Computed properties of Ru7Co (P4/mmm)

Ru7Co was built from Fe7Ni (Cmmm; itself made from Fe by substitution) by replacing Ni by Co, then replacing Fe by Ru.

How was it computed?
The geometry is from PBEsol (VASP, 500 eV cutoff) under symmetry constraints. Values from the machine-learned potential MACE-MPA-0 follow a separate relaxation.

Computing times, on virtual CPUs of a shared Intel Xeon (Granite Rapids) server
Method | k-points | One run
PBEsol (VASP) | 8×8×9 | 2.1 min on 2 CPUs
MACE-MPA-0 | n/a | under 1 s on 1 CPU
One run is the wall time to compute the 8-atom cell from scratch, at fixed geometry with those k-points, plus any analysis of its bands, orbitals and charges, which differs between methods.

The cell's proportions changed by 42% as it relaxed. The density of states is a broadened average over interpolated bands, and can be 20% or more from the value at the Fermi level itself. The properties listed below are for a state with no moment on Co.

Where are the atoms?
The crystal is tetragonal (P4/mmm). Its primitive cell in POSCAR format:
Ru7Co
1.0
3.7352 -3.7352 0
3.7352 3.7352 0
0 0 3.7231
Ru Co
7 1
Direct
0.7547 0.7547 0
0.2453 0.7547 0
0.5 0.5 0.5
0 0.5 0.5
0.2453 0.2453 0
0.7547 0.2453 0
0.5 0 0.5
0 0 0.5

What is known of its stability?
At 0 K, MACE-MPA-0 finds no imaginary vibration in a supercell of 64 atoms. In PBEsol it is unstable against its elements.

What does the calculation predict?
Property | PBEsol | MACE-MPA-0
Formation energy (eV/atom) | 0.133 | 0.143
Volume per atom (Å³) | 12.99 | 13.64
Bulk modulus (GPa) | n/a | 301
Density of states at E_F (states/eV per atom) | 1.08 | n/a

It has no band gap in PBEsol, and the states at the Fermi level are mainly Ru d.